Computed properties of Mg4AuSn (I422)

This crystal was modelled from Mg4PdAl (I422) by replacing Al by Tl, then replacing Pd by Au, then replacing Tl by Sn.

We optimised the atoms and lattice with plane-wave r2SCAN in our DFT code, keeping the symmetry. For comparison we relaxed it with the hybrid HSE06 (our DFT code), PBEsol (our DFT code) and the machine-learned potential PET-OMat-S.

Computing times, on virtual CPUs of a shared AMD EPYC server
Method | k-points | One run
r2SCAN (our DFT code) | 9×9×9 | 67 s on 1 CPU
r2SCAN (VASP) | 9×9×9 | not given
PBEsol (our DFT code) | 9×9×9 | 43 s on 1 CPU
rMGGAC (VASP) | 9×9×9 | not given
SCAN (VASP) | 9×9×9 | not given
HSE06 (our DFT code) | 7×7×7 | 43 s on 6 CPUs
PET-OMat-S | n/a | under 1 s on 1 CPU
One run is the wall time to compute the 6-atom cell from scratch, at fixed geometry with those k-points, plus any analysis of its bands, orbitals and charges, which differs between methods.

HSE06 tends to make a metal's bands too wide and its moments too large, so a GGA is often nearer to measurement. The density of states is a broadened average over interpolated bands, and can be 20% or more from the value at the Fermi level itself.

{"space_group": "I422 (No. 97)", "abc_angstrom": [6.78, 6.78, 5.737], "angles": [90, 90, 90], "sites": [["Mg", "8j", 0.1638, 0.3362, 0.25], ["Sn", "2b", 0, 0, 0.5], ["Au", "2a", 0, 0, 0]]}

Formation energy (eV/atom): r2SCAN gives −0.215, HSE06 gives −0.220, PBEsol gives −0.234, PET-OMat-S gives −0.218
Volume per atom (Å³): r2SCAN gives 21.97, HSE06 gives 22.17, PBEsol gives 21.82, PET-OMat-S gives 22.44
Bulk modulus (GPa): HSE06 gives 53, PBEsol gives 53, PET-OMat-S gives 49
Density of states at E_F (states/eV per atom): r2SCAN gives 0.38, HSE06 gives 0.30, PBEsol gives 0.41
Shear modulus (GPa): PBEsol gives 10, PET-OMat-S gives 11
Debye temperature from elasticity (K): PBEsol gives 171, PET-OMat-S gives 174
Highest phonon at Γ (cm⁻¹): r2SCAN gives 262, HSE06 gives 245, PBEsol gives 257, PET-OMat-S gives 245

It has no band gap in r2SCAN. It has none in HSE06 either.

At 0 K, r2SCAN finds no imaginary vibration at the zone centre.